Computed properties of H4Hg2P2BrCl (Pmm2)

H4Hg2P2BrCl was modelled from H2HgNCl (Pmma) by replacing 50% of the Cl by Br in an ordered pattern, then replacing N by P.

Method
We optimised the atoms and lattice with plane-wave r2SCAN+D3(BJ) in VASP, keeping the symmetry. We then ran the hybrid HSE06+D3(BJ) (VASP) on the result. For comparison we relaxed it with rev-vdW-DF2 (Quantum ESPRESSO).

Computing times, on virtual CPUs of a shared Intel Xeon server
Method | k-points | One run
r2SCAN+D3(BJ) (VASP) | 3×5×4 | not given
r2SCAN+D3(BJ) (GPAW) | 3×5×4 | 3.7 min on 4 CPUs
rev-vdW-DF2 (Quantum ESPRESSO) | 3×5×4 | not given
SCAN+rVV10 (VASP) | 3×5×4 | not given
DD-r2SCANH (VASP) | 2×3×3 | not given
HSE06+D3(BJ) (VASP) | 2×4×3 | not given
HSE06+BSE (VASP) | 5×7×6 | not given
One run is the wall time to compute the 10-atom cell from scratch, at fixed geometry with those k-points, plus any analysis of its bands, orbitals and charges, which differs between methods. One run of DD-r2SCANH (VASP) leaves out the run for its permittivity. Semilocal runs correct the energies, forces and stresses of HSE06+D3(BJ) (VASP) for a coarse k-mesh, and a single run's time leaves them out. The time of a method with +BSE in its name includes its semilocal bands and screening, but not the run whose gap it borrows.

Spin-orbit coupling is left out of the properties listed below, though the crystal holds Hg. The formation energy's elemental references include the Br2 molecule and orthorhombic P. The HSE06+D3(BJ) k-mesh is coarse, which can put its gap about 0.05 eV off.

Structure
data_H4Hg2P2BrCl
_symmetry_space_group_name_H-M 'Pmm2'
_symmetry_Int_Tables_number 25
_cell_length_a 4.487
_cell_length_b 7.515
_cell_length_c 5.971
_cell_angle_alpha 90
_cell_angle_beta 90
_cell_angle_gamma 90
loop_
_atom_site_label
_atom_site_fract_x
_atom_site_fract_y
_atom_site_fract_z
H1 0.2417 0 0.5996
H2 0.242 0.5 0.3988
P1 0 0 0.7499
P2 0 0.5 0.249
Br1 0.5 0 0.2189
Cl1 0.5 0.5 0.7914
Hg1 0 0.2516 0.9971

Properties
Band gap (eV): r2SCAN+D3(BJ) gives 3.03, HSE06+D3(BJ) gives 3.67, rev-vdW-DF2 gives 2.39
Formation energy (eV/atom): r2SCAN+D3(BJ) gives −0.309, rev-vdW-DF2 gives −0.249
Volume per atom (Å³): r2SCAN+D3(BJ) gives 20.13, rev-vdW-DF2 gives 20.45
Harmonic-mean electron mass (m_e): r2SCAN+D3(BJ) gives 0.676

In r2SCAN+D3(BJ) the gap is direct. Excitons were added by the Bethe-Salpeter equation (HSE06+BSE, in VASP), on r2SCAN bands moved rigidly to the gap of HSE06+D3(BJ). The equation's k-mesh and limited bands can put its refractive index 5% off, or 10% near the absorption edge. HSE06's gap is often 1 to 3 eV too narrow in a wide-gap crystal, and about 1 eV in a thin film, which puts the excitons too low by as much, and an index up to 15% too high. In HSE06+BSE, the mean refractive index at 589 nm is 2.36.

Stability
At 0 K, the machine-learned potential MACE-MPA-0+D3(BJ) finds it unstable, with imaginary vibration at the zone centre (down to 43i cm⁻¹).